Monoclinic V2In3 from first principles

This crystal was modelled from V2Al3 (C2/m) by replacing Al by In.

Method
Our DFT code relaxed the cell in r2SCAN, with our DFT code's soft PAW datasets, plane waves to 500 eV, Gaussian smearing of 0.1 eV. A copy was also relaxed with the hybrid HSE06 (our DFT code), PBEsol (our DFT code) and the machine-learned potential SevenNet-l3i5.

Computing times, on virtual CPUs of a shared AMD EPYC server
Method | k-points | One run
r2SCAN (our DFT code) | 11×11×11 | 1.9 min on 1 CPU
r2SCAN (VASP) | 11×11×11 | not given
PBEsol (our DFT code) | 11×11×11 | 79 s on 1 CPU
r2SCAN+SOC (our DFT code) | 11×11×11 | 92 s on 4 CPUs
TASK (VASP) | 11×11×11 | not given
HSE06 (our DFT code) | 9×9×9 | 47 s on 8 CPUs
HSE12 (our DFT code) | 9×9×9 | 53 s on 8 CPUs
SevenNet-l3i5 | n/a | under 1 s on 1 CPU
One run is the wall time to compute the 5-atom cell from scratch, at fixed geometry with those k-points, plus any analysis of its bands, orbitals and charges, which differs between methods.

The cell's proportions changed by 46% as it relaxed. HSE06 tends to make a metal's bands too wide and its moments too large, so a GGA is often nearer to measurement. The density of states is a broadened average over interpolated bands, and can be 20% or more from the value at the Fermi level itself.

Structure
The crystal is monoclinic (C2/m). Its primitive cell in POSCAR format:
V2In3
1.0
0.0004 -3.0351 -0.0005
3.3586 1.5173 4.0366
-4.0121 1.5162 4.545
In V
3 2
Direct
0 0 0
0.8461 0.4387 0.2535
0.1539 0.5613 0.7465
0.6402 0.873 0.4073
0.3598 0.127 0.5927

Stability
At 0 K, r2SCAN finds no imaginary vibration at the zone centre, though SevenNet-l3i5 finds it unstable, with imaginary vibration in a supercell of 80 atoms (down to 33i cm⁻¹). In r2SCAN it is unstable against its elements.

Properties
Property | r2SCAN | HSE06 | PBEsol | SevenNet-l3i5
Formation energy (eV/atom) | 0.112 | 0.104 | 0.140 | 0.159
Volume per atom (Å³) | 19.10 | 19.08 | 18.63 | 19.43
Bulk modulus (GPa) | n/a | 89 | 93 | 78
Density of states at E_F (states/eV per atom) | 0.52 | 0.35 | 0.58 | n/a
Shear modulus (GPa) | n/a | 42 | 40 | 20
Debye temperature from elasticity (K) | n/a | 288 | 283 | 202

It has no band gap in r2SCAN, and the states at the Fermi level are mainly V d. It has none in HSE06 or HSE12 either.